Relaxed structures: In4NP3

One point defect at a time was put into In4NP3: P-on-N antisite; N-on-P antisite (site 2 of 2); In vacancy (next to 1 N). The perfect cell has 32 atoms. Its lattice was held, and the atoms relaxed.

In4NP3 (Pmm2), relaxed in r2SCAN+SOC:
{"group": "Pmm2", "cell": {"a": 4.01, "b": 8.093, "c": 5.623}, "sites": [["In", "1a", 0, 0, 0.0572], ["In", "1b", 0, 0.5, 0.9779], ["In", "2h", 0.5, 0.2217, 0.4784], ["N", "1c", 0.5, 0, 0.253], ["P", "1d", 0.5, 0.5, 0.2514], ["P", "2g", 0, 0.2323, 0.7519]]}

In4NP3 (Pmm2), relaxed in LC-ωPBE+SOC:
{"group": "Pmm2", "cell": {"a": 3.94, "b": 7.936, "c": 5.532}, "sites": [["In", "1a", 0, 0, 0.0557], ["In", "1b", 0, 0.5, 0.9787], ["In", "2h", 0.5, 0.2228, 0.4793], ["N", "1c", 0.5, 0, 0.2531], ["P", "1d", 0.5, 0.5, 0.2508], ["P", "2g", 0, 0.2324, 0.7515]]}

A neutral P-on-N antisite in In4NP3 (Pmm2), 32-atom cell, relaxed in r2SCAN:
{"group": "Fmm2", "cell": {"a": 16.03, "b": 16.195, "c": 11.253}, "sites": [["In", "8c", 0, 0.1093, 0.8838], ["In", "8c", 0, 0.1246, 0.3725], ["In", "8d", 0.121, 0, 0.0968], ["In", "8d", 0.1427, 0, 0.6097], ["In", "16e", 0.1263, 0.2492, 0.6334], ["In", "16e", 0.2494, 0.1117, 0.3882], ["N", "4a", 0, 0, 0.9973], ["N", "8d", 0.2437, 0, 0.999], ["P", "4a", 0, 0, 0.5042], ["P", "8b", 0.25, 0.25, 0.4981], ["P", "8c", 0, 0.2452, 0.9996], ["P", "16e", 0.1271, 0.1183, 0.7528], ["P", "16e", 0.1277, 0.1178, 0.2454]]}

A neutral P-on-N antisite in In4NP3 (Pmm2), 32-atom cell, relaxed in PBEsol:
{"group": "Fmm2", "cell": {"a": 15.968, "b": 16.121, "c": 11.199}, "sites": [["In", "8c", 0, 0.1093, 0.8837], ["In", "8c", 0, 0.1244, 0.3727], ["In", "8d", 0.1208, 0, 0.0964], ["In", "8d", 0.143, 0, 0.6093], ["In", "16e", 0.1264, 0.2493, 0.6337], ["In", "16e", 0.2495, 0.1116, 0.3883], ["N", "4a", 0, 0, 0.9974], ["N", "8d", 0.2434, 0, 0.999], ["P", "4a", 0, 0, 0.505], ["P", "8b", 0.25, 0.25, 0.4979], ["P", "8c", 0, 0.2452, 0.9995], ["P", "16e", 0.1271, 0.1182, 0.7526], ["P", "16e", 0.1277, 0.1175, 0.2455]]}

A neutral P-on-N antisite in In4NP3 (Pmm2), 32-atom cell, relaxed in r2SCAN+SOC:
{"group": "Fmm2", "cell": {"a": 16.041, "b": 16.187, "c": 11.245}, "sites": [["In", "8c", 0, 0.1093, 0.8838], ["In", "8c", 0, 0.1245, 0.3724], ["In", "8d", 0.121, 0, 0.0968], ["In", "8d", 0.1427, 0, 0.6096], ["In", "16e", 0.1263, 0.2491, 0.6334], ["In", "16e", 0.2494, 0.1117, 0.3881], ["N", "4a", 0, 0, 0.9974], ["N", "8d", 0.2437, 0, 0.999], ["P", "4a", 0, 0, 0.5043], ["P", "8b", 0.25, 0.25, 0.4982], ["P", "8c", 0, 0.2453, 0.9997], ["P", "16e", 0.1271, 0.1182, 0.7529], ["P", "16e", 0.1277, 0.1178, 0.2454]]}

A neutral P-on-N antisite in In4NP3 (Pmm2), 32-atom cell, relaxed in HSE06:
{"group": "Fmm2", "cell": {"a": 16.095, "b": 16.135, "c": 11.174}, "sites": [["In", "8c", 0, 0.1092, 0.8835], ["In", "8c", 0, 0.1244, 0.3723], ["In", "8d", 0.121, 0, 0.0963], ["In", "8d", 0.1429, 0, 0.6091], ["In", "16e", 0.1263, 0.2492, 0.6331], ["In", "16e", 0.2495, 0.1116, 0.3879], ["N", "4a", 0, 0, 0.9975], ["N", "8d", 0.2437, 0, 0.999], ["P", "4a", 0, 0, 0.5051], ["P", "8b", 0.25, 0.25, 0.4985], ["P", "8c", 0, 0.2452, 0.9999], ["P", "16e", 0.1271, 0.1182, 0.7532], ["P", "16e", 0.1276, 0.1177, 0.2458]]}

A neutral P-on-N antisite in In4NP3 (Pmm2), 32-atom cell, relaxed in LC-ωPBE+SOC:
{"group": "Fmm2", "cell": {"a": 15.76, "b": 15.872, "c": 11.064}, "sites": [["In", "8c", 0, 0.1096, 0.8836], ["In", "8c", 0, 0.1249, 0.3723], ["In", "8d", 0.1211, 0, 0.0966], ["In", "8d", 0.1423, 0, 0.6094], ["In", "16e", 0.1262, 0.249, 0.6335], ["In", "16e", 0.2493, 0.112, 0.3881], ["N", "4a", 0, 0, 0.9975], ["N", "8d", 0.2439, 0, 0.999], ["P", "4a", 0, 0, 0.5039], ["P", "8b", 0.25, 0.25, 0.4984], ["P", "8c", 0, 0.2452, 0.9998], ["P", "16e", 0.1271, 0.1182, 0.7531], ["P", "16e", 0.1277, 0.1177, 0.2455]]}

A neutral N-on-P antisite (site 2 of 2) in In4NP3 (Pmm2), 32-atom cell, relaxed in r2SCAN:
{"group": "Fmm2", "cell": {"a": 16.03, "b": 16.195, "c": 11.253}, "sites": [["In", "8c", 0, 0.1226, 0.6503], ["In", "8c", 0, 0.1447, 0.1357], ["In", "8d", 0.111, 0, 0.871], ["In", "8d", 0.1273, 0, 0.3843], ["In", "16e", 0.1241, 0.2499, 0.3488], ["In", "16e", 0.2495, 0.1385, 0.1335], ["N", "4a", 0, 0, 0.7536], ["N", "8b", 0.25, 0.25, 0.2477], ["N", "8c", 0, 0.2437, 0.7493], ["P", "4a", 0, 0, 0.2473], ["P", "8d", 0.2454, 0, 0.7489], ["P", "16e", 0.1222, 0.1318, 0.5032], ["P", "16e", 0.1232, 0.131, 0.9956]]}

A neutral N-on-P antisite (site 2 of 2) in In4NP3 (Pmm2), 32-atom cell, relaxed in PBEsol:
{"group": "Fmm2", "cell": {"a": 15.968, "b": 16.121, "c": 11.199}, "sites": [["In", "8c", 0, 0.1223, 0.6504], ["In", "8c", 0, 0.1449, 0.1358], ["In", "8d", 0.111, 0, 0.8712], ["In", "8d", 0.1273, 0, 0.3843], ["In", "16e", 0.1242, 0.25, 0.8486], ["In", "16e", 0.2496, 0.1385, 0.1335], ["N", "4a", 0, 0, 0.7535], ["N", "8b", 0.25, 0.25, 0.2479], ["N", "8c", 0, 0.2434, 0.7495], ["P", "4a", 0, 0, 0.2469], ["P", "8d", 0.2453, 0, 0.7488], ["P", "16e", 0.122, 0.132, 0.5031], ["P", "16e", 0.1233, 0.1309, 0.9958]]}

A neutral N-on-P antisite (site 2 of 2) in In4NP3 (Pmm2), 32-atom cell, relaxed in r2SCAN+SOC:
{"group": "Fmm2", "cell": {"a": 16.041, "b": 16.187, "c": 11.245}, "sites": [["In", "8c", 0, 0.1226, 0.6502], ["In", "8c", 0, 0.1447, 0.1356], ["In", "8d", 0.111, 0, 0.8709], ["In", "8d", 0.1273, 0, 0.3843], ["In", "16e", 0.1241, 0.2499, 0.3488], ["In", "16e", 0.2495, 0.1384, 0.1335], ["N", "4a", 0, 0, 0.7536], ["N", "8b", 0.25, 0.25, 0.2477], ["N", "8c", 0, 0.2437, 0.7493], ["P", "4a", 0, 0, 0.2474], ["P", "8d", 0.2454, 0, 0.749], ["P", "16e", 0.1222, 0.1318, 0.5033], ["P", "16e", 0.1232, 0.131, 0.9956]]}

A neutral N-on-P antisite (site 2 of 2) in In4NP3 (Pmm2), 32-atom cell, relaxed in HSE06:
{"group": "Fmm2", "cell": {"a": 16.095, "b": 16.135, "c": 11.174}, "sites": [["In", "8c", 0, 0.1227, 0.6491], ["In", "8c", 0, 0.1447, 0.135], ["In", "8d", 0.1108, 0, 0.8703], ["In", "8d", 0.1274, 0, 0.3832], ["In", "16e", 0.1241, 0.2498, 0.8494], ["In", "16e", 0.2496, 0.1384, 0.1331], ["N", "4a", 0, 0, 0.7536], ["N", "8b", 0.25, 0.25, 0.2479], ["N", "8c", 0, 0.2436, 0.7495], ["P", "4a", 0, 0, 0.248], ["P", "8d", 0.2449, 0, 0.7495], ["P", "16e", 0.1224, 0.1317, 0.5036], ["P", "16e", 0.1233, 0.1307, 0.9963]]}

A neutral N-on-P antisite (site 2 of 2) in In4NP3 (Pmm2), 32-atom cell, relaxed in LC-ωPBE+SOC:
{"group": "Fmm2", "cell": {"a": 15.76, "b": 15.872, "c": 11.064}, "sites": [["In", "8c", 0, 0.1224, 0.6491], ["In", "8c", 0, 0.1438, 0.1351], ["In", "8d", 0.1112, 0, 0.871], ["In", "8d", 0.1274, 0, 0.3837], ["In", "16e", 0.1242, 0.2499, 0.3496], ["In", "16e", 0.2495, 0.138, 0.133], ["N", "4a", 0, 0, 0.7534], ["N", "8b", 0.25, 0.25, 0.2479], ["N", "8c", 0, 0.2439, 0.7493], ["P", "4a", 0, 0, 0.248], ["P", "8d", 0.2451, 0, 0.7493], ["P", "16e", 0.1223, 0.1318, 0.5034], ["P", "16e", 0.1233, 0.1309, 0.9959]]}

A neutral In vacancy (next to 1 N) in In4NP3 (Pmm2), 32-atom cell, relaxed in r2SCAN (doubtful: the result may have an error that comes from the set-up or the analysis):
31
Lattice="-8.015 0 -5.6263 8.015 0 -5.6263 0 -8.0977 5.6263" pbc="T T T"
In 2.004 -1.783 -8.413
In -2.203 -1.809 -8.254
P -1.985 -4.039 -6.986
N -2.037 -0.021 -7.03
In 0.087 -0.103 -5.952
In 3.92 -0.103 -5.952
In -4.069 -4.072 -5.531
In 0.143 -3.992 -5.538
In 3.864 -3.992 -5.538
P -0.009 -6.155 -4.216
P -3.853 -1.892 -4.231
P 0.788 -1.916 -4.164
P 3.219 -1.916 -4.164
P 7.86 -1.892 -4.231
In -2.006 -6.304 -2.666
In 2.004 -6.225 -2.66
In -1.805 -1.809 -2.627
P -6.011 -4.09 -1.617
N 2.004 -8.096 -1.519
P 2.004 -3.965 -1.496
P -2.022 -4.039 -1.36
N -1.971 -0.021 -1.404
N -6.011 -7.892 -1.246
In -4.079 -8.074 -0.295
In 0.061 -4.072 0.095
P -0.024 -6.27 1.356
P 4.031 -6.27 1.356
P -3.998 -6.155 1.411
In 2.004 -6.425 2.875
In -2.002 -6.304 2.961
In 0.072 -8.074 5.331

A neutral In vacancy (next to 1 N) in In4NP3 (Pmm2), 32-atom cell, relaxed in PBEsol (doubtful: the result may have an error that comes from the set-up or the analysis):
31
Lattice="-7.984 0 -5.5995 7.984 0 -5.5995 0 -8.0604 5.5995" pbc="T T T"
In 1.996 -1.77 -8.371
In -2.21 -1.804 -8.224
N -2.032 -0.024 -6.993
P -1.976 -4.022 -6.95
In 0.079 -0.12 -5.919
In 3.913 -0.12 -5.919
In -4.07 -4.047 -5.522
In 0.143 -3.964 -5.499
In 3.849 -3.964 -5.499
P -0.007 -6.131 -4.194
P -3.838 -1.884 -4.211
P 7.83 -1.884 -4.211
P 0.786 -1.91 -4.104
P 3.206 -1.91 -4.104
In -2.002 -6.275 -2.651
In 1.996 -6.193 -2.637
In -1.782 -1.804 -2.625
P -5.988 -4.071 -1.606
N 1.996 -8.058 -1.499
P 1.996 -3.895 -1.546
P -2.016 -4.022 -1.35
N -1.96 -0.024 -1.394
N -5.988 -7.877 -1.256
In -4.061 -8.041 -0.3
In 0.078 -4.047 0.078
P -0.021 -6.238 1.34
P 4.013 -6.238 1.34
P -3.985 -6.131 1.405
In 1.996 -6.396 2.859
In -1.99 -6.275 2.949
In 0.069 -8.041 5.299

A neutral In vacancy (next to 1 N) in In4NP3 (Pmm2), 32-atom cell, relaxed in r2SCAN+SOC (doubtful: the result may have an error that comes from the set-up or the analysis):
31
Lattice="-8.0206 0 -5.6226 8.0206 0 -5.6226 0 -8.0934 5.6226" pbc="T T T"
In 2.005 -1.782 -8.407
In -2.2 -1.808 -8.247
P -1.987 -4.036 -6.98
N -2.039 -0.02 -7.025
In 0.088 -0.103 -5.948
In 3.922 -0.103 -5.948
In -4.07 -4.069 -5.528
In 0.144 -3.989 -5.536
In 3.866 -3.989 -5.536
P -0.009 -6.152 -4.213
P -3.857 -1.89 -4.228
P 0.789 -1.916 -4.16
P 3.221 -1.916 -4.16
P 7.867 -1.89 -4.228
In -2.007 -6.3 -2.666
In 2.005 -6.222 -2.661
In -1.81 -1.808 -2.625
P -6.015 -4.089 -1.616
N 2.005 -8.091 -1.518
P 2.005 -3.965 -1.492
P -2.023 -4.036 -1.357
N -1.972 -0.02 -1.403
N -6.015 -7.888 -1.245
In -4.082 -8.069 -0.296
In 0.06 -4.069 0.095
P -0.024 -6.268 1.356
P 4.034 -6.268 1.356
P -4.001 -6.152 1.41
In 2.005 -6.423 2.871
In -2.003 -6.3 2.957
In 0.072 -8.069 5.327
